Relaxed structures: WRu3Si2

The amount of Ge in WRu3Si2 was varied, by putting it in place of one Si atom in cells of 54, 24 and 12 atoms. In each cell the atoms and the lattice relaxed.

WRu3Si2 (P4/mmm), relaxed in LDA (VASP):
{"group": "P4/mmm", "cell": {"a": 2.848, "c": 9.496}, "sites": [["Ru", "1d", 0.5, 0.5, 0.5], ["Ru", "2h", 0.5, 0.5, 0.1958], ["Si", "2g", 0, 0, 0.3418], ["W", "1a", 0, 0, 0]]}

WRu3Si2 (P4/mmm), relaxed in r2SCAN+SOC (our DFT code):
{"group": "P4/mmm", "cell": {"a": 2.866, "c": 9.56}, "sites": [["Ru", "1d", 0.5, 0.5, 0.5], ["Ru", "2h", 0.5, 0.5, 0.1968], ["Si", "2g", 0, 0, 0.3421], ["W", "1a", 0, 0, 0]]}

WRu3Si2 (P4/mmm), relaxed in HSE06 (our DFT code):
{"group": "P4/mmm", "cell": {"a": 2.852, "c": 9.524}, "sites": [["Ru", "1d", 0.5, 0.5, 0.5], ["Ru", "2h", 0.5, 0.5, 0.1976], ["Si", "2g", 0, 0, 0.3423], ["W", "1a", 0, 0, 0]]}

WRu3Si2 (P4/mmm), relaxed in HISS (our DFT code):
{"group": "P4/mmm", "cell": {"a": 2.84, "c": 9.482}, "sites": [["Ru", "1d", 0.5, 0.5, 0.5], ["Ru", "2h", 0.5, 0.5, 0.198], ["Si", "2g", 0, 0, 0.3425], ["W", "1a", 0, 0, 0]]}

Ge substituting for Si in WRu3Si2 (P4/mmm), 5.56% Ge, relaxed in r2SCAN (our DFT code):
{"group": "P4mm", "cell": {"a": 8.608, "c": 9.568}, "sites": [["Ge", "1a", 0, 0, 0.3419], ["Ru", "1b", 0.5, 0.5, 0.1973], ["Ru", "1b", 0.5, 0.5, 0.5003], ["Ru", "1b", 0.5, 0.5, 0.8023], ["Ru", "4d", 0.1667, 0.1667, 0.8043], ["Ru", "4d", 0.1681, 0.1681, 0.502], ["Ru", "4d", 0.1684, 0.1684, 0.1953], ["Ru", "4f", 0.1665, 0.5, 0.4995], ["Ru", "4f", 0.1667, 0.5, 0.8026], ["Ru", "4f", 0.1671, 0.5, 0.1963], ["Si", "1a", 0, 0, 0.6603], ["Si", "4d", 0.3332, 0.3332, 0.6579], ["Si", "4d", 0.3335, 0.3335, 0.3423], ["Si", "4e", 0, 0.3332, 0.6585], ["Si", "4e", 0, 0.3351, 0.3414], ["W", "1a", 0, 0, 0.9988], ["W", "4d", 0.3346, 0.3346, 0.9997], ["W", "4e", 0, 0.3351, 0.9998]]}

Ge substituting for Si in WRu3Si2 (P4/mmm), 5.56% Ge, relaxed in PBEsol (our DFT code):
{"group": "P4mm", "cell": {"a": 8.591, "c": 9.536}, "sites": [["Ge", "1a", 0, 0, 0.3421], ["Ru", "1b", 0.5, 0.5, 0.196], ["Ru", "1b", 0.5, 0.5, 0.5003], ["Ru", "1b", 0.5, 0.5, 0.8035], ["Ru", "4d", 0.1667, 0.1667, 0.8051], ["Ru", "4d", 0.1681, 0.1681, 0.502], ["Ru", "4d", 0.1684, 0.1684, 0.1944], ["Ru", "4f", 0.1666, 0.5, 0.4996], ["Ru", "4f", 0.1667, 0.5, 0.8038], ["Ru", "4f", 0.1671, 0.5, 0.1953], ["Si", "1a", 0, 0, 0.66], ["Si", "4d", 0.3333, 0.3333, 0.6581], ["Si", "4d", 0.3336, 0.3336, 0.3421], ["Si", "4e", 0, 0.3333, 0.6585], ["Si", "4e", 0, 0.3349, 0.3414], ["W", "1a", 0, 0, 0.9991], ["W", "4d", 0.3339, 0.3339, 0.9997], ["W", "4e", 0, 0.3343, 0.9997]]}

Ge substituting for Si in WRu3Si2 (P4/mmm), 5.56% Ge, relaxed in r2SCAN+SOC (our DFT code):
{"group": "P4mm", "cell": {"a": 8.613, "c": 9.56}, "sites": [["Ge", "1a", 0, 0, 0.3417], ["Ru", "1b", 0.5, 0.5, 0.1974], ["Ru", "1b", 0.5, 0.5, 0.5003], ["Ru", "1b", 0.5, 0.5, 0.8023], ["Ru", "4d", 0.1668, 0.1668, 0.8046], ["Ru", "4d", 0.168, 0.168, 0.502], ["Ru", "4d", 0.1685, 0.1685, 0.195], ["Ru", "4f", 0.1665, 0.5, 0.4996], ["Ru", "4f", 0.1668, 0.5, 0.8027], ["Ru", "4f", 0.1671, 0.5, 0.1963], ["Si", "1a", 0, 0, 0.6604], ["Si", "4d", 0.3332, 0.3332, 0.6576], ["Si", "4d", 0.3334, 0.3334, 0.3426], ["Si", "4e", 0, 0.3331, 0.6584], ["Si", "4e", 0, 0.335, 0.3415], ["W", "1a", 0, 0, 0.9986], ["W", "4d", 0.3351, 0.3351, 0.9997], ["W", "4e", 0, 0.3357, 0.9999]]}

Ge substituting for Si in WRu3Si2 (P4/mmm), 5.56% Ge, relaxed in HSE06 (our DFT code):
{"group": "P4mm", "cell": {"a": 8.57, "c": 9.537}, "sites": [["Ge", "1a", 0, 0, 0.3406], ["Ru", "1b", 0.5, 0.5, 0.1992], ["Ru", "1b", 0.5, 0.5, 0.5], ["Ru", "1b", 0.5, 0.5, 0.8003], ["Ru", "4d", 0.1668, 0.1668, 0.8047], ["Ru", "4d", 0.1678, 0.1678, 0.5021], ["Ru", "4d", 0.1686, 0.1686, 0.1949], ["Ru", "4f", 0.1664, 0.5, 0.4995], ["Ru", "4f", 0.1668, 0.5, 0.8015], ["Ru", "4f", 0.1671, 0.5, 0.1976], ["Si", "1a", 0, 0, 0.6616], ["Si", "4d", 0.333, 0.333, 0.6571], ["Si", "4d", 0.3331, 0.3331, 0.3429], ["Si", "4e", 0, 0.3327, 0.6589], ["Si", "4e", 0, 0.3345, 0.341], ["W", "1a", 0, 0, 0.9974], ["W", "4d", 0.3378, 0.3378, 0.9997], ["W", "4e", 0, 0.34, 0.0001]]}

Ge substituting for Si in WRu3Si2 (P4/mmm), 12.5% Ge, relaxed in r2SCAN (our DFT code):
{"group": "I4mm", "cell": {"a": 5.753, "c": 19.144}, "sites": [["Ge", "2a", 0, 0, 0.1715], ["Ru", "8c", 0.2477, 0.2477, 0.597], ["Ru", "8c", 0.2484, 0.2484, 0.7509], ["Ru", "8c", 0.2499, 0.2499, 0.9022], ["Si", "2a", 0, 0, 0.3291], ["Si", "2a", 0, 0, 0.6719], ["Si", "2a", 0, 0, 0.8285], ["Si", "4b", 0, 0.5, 0.1714], ["Si", "4b", 0, 0.5, 0.3287], ["W", "2a", 0, 0, 0.4996], ["W", "2a", 0, 0, 0.9991], ["W", "4b", 0, 0.5, 0.4998]]}

Ge substituting for Si in WRu3Si2 (P4/mmm), 12.5% Ge, relaxed in PBEsol (our DFT code):
{"group": "I4mm", "cell": {"a": 5.742, "c": 19.074}, "sites": [["Ge", "2a", 0, 0, 0.1715], ["Ru", "8c", 0.2478, 0.2478, 0.5965], ["Ru", "8c", 0.2484, 0.2484, 0.7509], ["Ru", "8c", 0.2499, 0.2499, 0.9027], ["Si", "2a", 0, 0, 0.3291], ["Si", "2a", 0, 0, 0.6718], ["Si", "2a", 0, 0, 0.8286], ["Si", "4b", 0, 0.5, 0.1714], ["Si", "4b", 0, 0.5, 0.3287], ["W", "2a", 0, 0, 0.4996], ["W", "2a", 0, 0, 0.9992], ["W", "4b", 0, 0.5, 0.4998]]}

Ge substituting for Si in WRu3Si2 (P4/mmm), 12.5% Ge, relaxed in r2SCAN+SOC (our DFT code):
{"group": "I4mm", "cell": {"a": 5.756, "c": 19.124}, "sites": [["Ge", "2a", 0, 0, 0.1714], ["Ru", "8c", 0.2477, 0.2477, 0.597], ["Ru", "8c", 0.2484, 0.2484, 0.7509], ["Ru", "8c", 0.2499, 0.2499, 0.9022], ["Si", "2a", 0, 0, 0.3291], ["Si", "2a", 0, 0, 0.6718], ["Si", "2a", 0, 0, 0.8285], ["Si", "4b", 0, 0.5, 0.1714], ["Si", "4b", 0, 0.5, 0.3287], ["W", "2a", 0, 0, 0.4996], ["W", "2a", 0, 0, 0.9991], ["W", "4b", 0, 0.5, 0.4998]]}

Ge substituting for Si in WRu3Si2 (P4/mmm), 12.5% Ge, relaxed in HSE06 (our DFT code):
{"group": "I4mm", "cell": {"a": 5.724, "c": 19.09}, "sites": [["Ge", "2a", 0, 0, 0.1715], ["Ru", "8c", 0.2478, 0.2478, 0.5975], ["Ru", "8c", 0.2484, 0.2484, 0.7508], ["Ru", "8c", 0.2499, 0.2499, 0.9018], ["Si", "2a", 0, 0, 0.3292], ["Si", "2a", 0, 0, 0.6717], ["Si", "2a", 0, 0, 0.8286], ["Si", "4b", 0, 0.5, 0.1712], ["Si", "4b", 0, 0.5, 0.3288], ["W", "2a", 0, 0, 0.4998], ["W", "2a", 0, 0, 0.9991], ["W", "4b", 0, 0.5, 0.4997]]}

Ge substituting for Si in WRu3Si2 (P4/mmm), 12.5% Ge, relaxed in HISS (our DFT code):
{"group": "I4mm", "cell": {"a": 5.695, "c": 19.024}, "sites": [["Ge", "2a", 0, 0, 0.1715], ["Ru", "8c", 0.2478, 0.2478, 0.5981], ["Ru", "8c", 0.2484, 0.2484, 0.7508], ["Ru", "8c", 0.2499, 0.2499, 0.9012], ["Si", "2a", 0, 0, 0.3294], ["Si", "2a", 0, 0, 0.6716], ["Si", "2a", 0, 0, 0.8287], ["Si", "4b", 0, 0.5, 0.1711], ["Si", "4b", 0, 0.5, 0.3289], ["W", "2a", 0, 0, 0.4999], ["W", "2a", 0, 0, 0.9992], ["W", "4b", 0, 0.5, 0.4997]]}

Ge substituting for Si in WRu3Si2 (P4/mmm), 25% Ge, relaxed in r2SCAN (our DFT code):
12
Lattice="-2.8823 2.8823 0 -2.8823 -2.8823 0 0 -2.8823 9.5972" pbc="T T T"
Ru -4.323 -1.441 1.848
Ru -1.441 -1.441 1.848
Ge -2.882 -2.882 3.293
Si -2.882 0 3.274
Ru -4.323 -1.441 4.834
Ru -1.441 -1.441 4.834
Si -2.882 -2.882 6.326
Si -2.882 0 6.32
Ru -4.323 -1.441 7.719
Ru -1.441 -1.441 7.719
W -2.882 -2.882 9.586
W -2.882 0 9.579

Ge substituting for Si in WRu3Si2 (P4/mmm), 25% Ge, relaxed in PBEsol (our DFT code):
12
Lattice="-2.8746 2.8746 0 -2.8746 -2.8746 0 0 -2.8746 9.5735" pbc="T T T"
Ru -4.312 -1.437 1.835
Ru -1.437 -1.437 1.835
Ge -2.875 -2.875 3.285
Si -2.875 0 3.267
Ru -4.312 -1.437 4.822
Ru -1.437 -1.437 4.822
Si -2.875 -2.875 6.311
Si -2.875 0 6.305
Ru -4.312 -1.437 7.707
Ru -1.437 -1.437 7.707
W -2.875 -2.875 9.563
W -2.875 0 9.555

Ge substituting for Si in WRu3Si2 (P4/mmm), 25% Ge, relaxed in LDA (VASP):
12
Lattice="-2.8631 2.8631 0 -2.8631 -2.8631 0 0 -2.8631 9.5338" pbc="T T T"
Ru -4.295 -1.432 1.827
Ru -1.432 -1.432 1.827
Ge -2.863 -2.863 3.27
Si -2.863 0 3.253
Ru -4.295 -1.432 4.801
Ru -1.432 -1.432 4.801
Si -2.863 -2.863 6.284
Si -2.863 0 6.28
Ru -4.295 -1.432 7.677
Ru -1.432 -1.432 7.677
W -2.863 -2.863 9.524
W -2.863 0 9.515

Ge substituting for Si in WRu3Si2 (P4/mmm), 25% Ge, relaxed in r2SCAN+SOC (our DFT code):
12
Lattice="-2.8828 2.8828 0 -2.8828 -2.8828 0 0 -2.8828 9.5951" pbc="T T T"
Ru -4.324 -1.441 1.849
Ru -1.441 -1.441 1.849
Ge -2.883 -2.883 3.292
Si -2.883 0 3.272
Ru -4.324 -1.441 4.833
Ru -1.441 -1.441 4.833
Si -2.883 -2.883 6.326
Si -2.883 0 6.32
Ru -4.324 -1.441 7.717
Ru -1.441 -1.441 7.717
W -2.883 -2.883 9.584
W -2.883 0 9.577

Ge substituting for Si in WRu3Si2 (P4/mmm), 25% Ge, relaxed in HSE06 (our DFT code):
12
Lattice="-2.8693 2.8693 0 -2.8693 -2.8693 0 0 -2.8693 9.5587" pbc="T T T"
Ru -4.304 -1.435 1.848
Ru -1.435 -1.435 1.848
Ge -2.869 -2.869 3.281
Si -2.869 0 3.259
Ru -4.304 -1.435 4.814
Ru -1.435 -1.435 4.814
Si -2.869 -2.869 6.301
Si -2.869 0 6.295
Ru -4.304 -1.435 7.682
Ru -1.435 -1.435 7.682
W -2.869 -2.869 9.547
W -2.869 0 9.541

Ge substituting for Si in WRu3Si2 (P4/mmm), 25% Ge, relaxed in HISS (our DFT code):
12
Lattice="-2.8569 2.8569 0 -2.8569 -2.8569 0 0 -2.8569 9.5151" pbc="T T T"
Ru -4.285 -1.428 1.847
Ru -1.428 -1.428 1.847
Si -2.857 0 3.243
Ge -2.857 -2.857 3.266
Ru -4.285 -1.428 4.79
Ru -1.428 -1.428 4.79
Si -2.857 -2.857 6.272
Si -2.857 0 6.266
Ru -4.285 -1.428 7.641
Ru -1.428 -1.428 7.641
W -2.857 -2.857 9.505
W -2.857 0 9.497
